Relaxed structures: TiMoSe4

Sheets with different numbers of (100) layers were taken from layered TiMoSe4, stacked as in the bulk. Indices refer to the conventional cell of the ordered crystal (Pmma). On the hexagonal axes of the simpler crystal in which Ti and Mo aren't told apart, (100) is of the type {0001}. Each sheet stands free in vacuum, and its atoms and in-plane lattice relaxed.

A sheet of TiMoSe4 (Pmma), 3 layers, relaxed in PBE+D3(BJ) (VASP):
18
Lattice="3.327 0 0 0 5.8485 0 0 0 28.7419" pbc="T T F"
Se 0 3.913 6.428
Se 1.663 1.008 6.461
Mo 0 1.976 8.116
Ti 1.663 4.837 8.1
Se 1.663 0.993 9.74
Se 0 3.912 9.771
Se 0 1.943 12.703
Se 1.663 4.857 12.738
Ti 1.663 1.019 14.371
Mo 0 3.876 14.371
Se 0 1.943 16.039
Se 1.663 4.857 16.004
Se 1.663 0.993 19.002
Se 0 3.912 18.971
Mo 0 1.976 20.626
Ti 1.663 4.837 20.642
Se 1.663 1.008 22.281
Se 0 3.913 22.314
